Relaxed structures: NbIr

In NbIr, one Nb atom in 16 was replaced by Sc or Mn. All runs used one cell of 32 atoms, in which the atoms and the lattice relaxed.

NbIr (P4/mmm), relaxed in HSE03:
{"group": "P4/mmm", "cell": {"a": 2.849, "c": 3.857}, "sites": [["Ir", "1d", 0.5, 0.5, 0.5], ["Nb", "1a", 0, 0, 0]]}

Sc substituting for Nb in NbIr (P4/mmm), 1 in 16, relaxed in r2SCAN:
{"group": "I4/mmm", "cell": {"a": 8.136, "c": 15.376}, "sites": [["Ir", "16n", 0, 0.2489, 0.3732], ["Ir", "16n", 0, 0.2522, 0.1239], ["Nb", "2b", 0, 0, 0.5], ["Nb", "4c", 0, 0.5, 0], ["Nb", "4d", 0, 0.5, 0.25], ["Nb", "4e", 0, 0, 0.2461], ["Nb", "8f", 0.25, 0.25, 0.25], ["Nb", "8h", 0.241, 0.241, 0.5], ["Sc", "2a", 0, 0, 0]]}

Sc substituting for Nb in NbIr (P4/mmm), 1 in 16, relaxed in PBEsol:
{"group": "I4/mmm", "cell": {"a": 8.069, "c": 15.348}, "sites": [["Ir", "16n", 0, 0.2488, 0.3736], ["Ir", "16n", 0, 0.2523, 0.1242], ["Nb", "2b", 0, 0, 0.5], ["Nb", "4c", 0, 0.5, 0], ["Nb", "4d", 0, 0.5, 0.25], ["Nb", "4e", 0, 0, 0.2464], ["Nb", "8f", 0.25, 0.25, 0.25], ["Nb", "8h", 0.2419, 0.2419, 0.5], ["Sc", "2a", 0, 0, 0]]}

Sc substituting for Nb in NbIr (P4/mmm), 1 in 16, relaxed in HSE06:
{"group": "I4/mmm", "cell": {"a": 8.111, "c": 15.277}, "sites": [["Ir", "16n", 0, 0.2489, 0.373], ["Ir", "16n", 0, 0.2523, 0.1232], ["Nb", "2b", 0, 0, 0.5], ["Nb", "4c", 0, 0.5, 0], ["Nb", "4d", 0, 0.5, 0.25], ["Nb", "4e", 0, 0, 0.2456], ["Nb", "8f", 0.25, 0.25, 0.25], ["Nb", "8h", 0.2396, 0.2396, 0.5], ["Sc", "2a", 0, 0, 0]]}

Sc substituting for Nb in NbIr (P4/mmm), 1 in 16, relaxed in HSE03:
{"group": "I4/mmm", "cell": {"a": 8.109, "c": 15.31}, "sites": [["Ir", "16n", 0, 0.2489, 0.373], ["Ir", "16n", 0, 0.2524, 0.1234], ["Nb", "2b", 0, 0, 0.5], ["Nb", "4c", 0, 0.5, 0], ["Nb", "4d", 0, 0.5, 0.25], ["Nb", "4e", 0, 0, 0.2458], ["Nb", "8f", 0.25, 0.25, 0.25], ["Nb", "8h", 0.2399, 0.2399, 0.5], ["Sc", "2a", 0, 0, 0]]}

Mn substituting for Nb in NbIr (P4/mmm), 1 in 16, relaxed in r2SCAN:
{"group": "I4/mmm", "cell": {"a": 8.068, "c": 15.409}, "sites": [["Ir", "16n", 0, 0.2445, 0.1253], ["Ir", "16n", 0, 0.2496, 0.3815], ["Mn", "2a", 0, 0, 0], ["Nb", "2b", 0, 0, 0.5], ["Nb", "4c", 0, 0.5, 0], ["Nb", "4d", 0, 0.5, 0.25], ["Nb", "4e", 0, 0, 0.2561], ["Nb", "8f", 0.25, 0.25, 0.25], ["Nb", "8h", 0.2296, 0.2296, 0]]}

Mn substituting for Nb in NbIr (P4/mmm), 1 in 16, relaxed in PBEsol:
{"group": "I4/mmm", "cell": {"a": 7.999, "c": 15.389}, "sites": [["Ir", "16n", 0, 0.2445, 0.125], ["Ir", "16n", 0, 0.2499, 0.3799], ["Mn", "2a", 0, 0, 0], ["Nb", "2b", 0, 0, 0.5], ["Nb", "4c", 0, 0.5, 0], ["Nb", "4d", 0, 0.5, 0.25], ["Nb", "4e", 0, 0, 0.2556], ["Nb", "8f", 0.25, 0.25, 0.25], ["Nb", "8h", 0.2319, 0.2319, 0]]}

Mn substituting for Nb in NbIr (P4/mmm), 1 in 16, relaxed in HSE06:
{"group": "I4/mmm", "cell": {"a": 8.054, "c": 15.284}, "sites": [["Ir", "16n", 0, 0.2449, 0.1255], ["Ir", "16n", 0, 0.249, 0.3842], ["Mn", "2a", 0, 0, 0], ["Nb", "2b", 0, 0, 0.5], ["Nb", "4c", 0, 0.5, 0], ["Nb", "4d", 0, 0.5, 0.25], ["Nb", "4e", 0, 0, 0.2568], ["Nb", "8f", 0.25, 0.25, 0.25], ["Nb", "8h", 0.2263, 0.2263, 0]]}

Mn substituting for Nb in NbIr (P4/mmm), 1 in 16, relaxed in HSE03:
{"group": "I4/mmm", "cell": {"a": 8.052, "c": 15.312}, "sites": [["Ir", "16n", 0, 0.245, 0.1255], ["Ir", "16n", 0, 0.2491, 0.3835], ["Mn", "2a", 0, 0, 0], ["Nb", "2b", 0, 0, 0.5], ["Nb", "4c", 0, 0.5, 0], ["Nb", "4d", 0, 0.5, 0.25], ["Nb", "4e", 0, 0, 0.2565], ["Nb", "8f", 0.25, 0.25, 0.25], ["Nb", "8h", 0.2269, 0.2269, 0]]}
